Computed properties of SrCa2Ga3 (P4/mmm)

SrCa2Ga3 was built from SrCa2Zn3 (P4/mmm) by replacing Zn by Ga.

Method
The geometry is from r2SCAN (our DFT code, 500 eV cutoff) under symmetry constraints. Values from the hybrid HSE06 (our DFT code) follow a separate relaxation.

Computing times, on virtual CPUs of a shared AMD EPYC server
Method | k-points | One run
r2SCAN (our DFT code) | 10×10×3 | 44 s on 1 CPU
r2SCAN+SOC (our DFT code) | 10×10×3 | 81 s on 1 CPU
MS-B86bl (VASP) | 10×10×3 | not given
HSE06 (our DFT code) | 8×8×3 | 38 s on 4 CPUs
One run is the wall time to compute the 6-atom cell from scratch, at fixed geometry with those k-points, plus any analysis of its bands, orbitals and charges, which differs between methods.

A machine-learned potential finds that this structure, once disturbed, distorts and gains at least 9 meV per atom. The plasma energy is the unscreened one, from the bands' slopes on the Fermi surface, which was sampled on a fine grid of its own, and not on the k-mesh. It is not the plasmon's energy, which is shifted by transitions between bands. Among metals that have been measured, Drude fits to optical data mostly come within 10% of such values for simple and noble metals. They are up to about 40% lower for transition metals and their compounds, and lower still for strongly correlated ones. The mean over directions is a root mean square. The product ρλ of resistivity and mean free path follows from the Fermi surface alone, which was sampled on a fine grid of its own, and not on the k-mesh. It assumes one mean free path λ for all electrons, and gives neither ρ nor λ by itself. The smaller it is, the less resistivity a thin film's or wire's surfaces add. As a guide to real films it is rough: among metals that have been measured, fits to resistivity against thickness match it for some, and are larger for most, at times tenfold. The mean over directions is a harmonic one. HSE06 tends to make a metal's bands too wide and its moments too large, so a GGA is often nearer to measurement.

Structure
The crystal is tetragonal, P4/mmm (No. 123), with a = 3.711 Å, c = 11.264 Å. Its sites are Ca 2g (0, 0, 0.3413); Ga 1d (1/2, 1/2, 1/2), 2h (1/2, 1/2, 0.1857); Sr 1a (0, 0, 0).

Stability
At 0 K, PBEsol in our DFT code finds no imaginary vibration at the zone centre, though the machine-learned potential PET-OMAD-S finds it unstable, with imaginary vibration in a supercell of 24 atoms (down to 53i cm⁻¹).

Properties
Method | Formation energy (eV/atom) | Volume per atom (Å³) | Drude plasma energy (mean over directions), in eV | Resistivity times mean free path, ρλ (mean over directions), in 10⁻¹⁶ Ω m²
r2SCAN | −0.445 | 25.86 | 5.93 | 12.2
HSE06 | −0.375 | 26.40 | n/a | n/a

It has no band gap in r2SCAN. It has none in HSE06 either.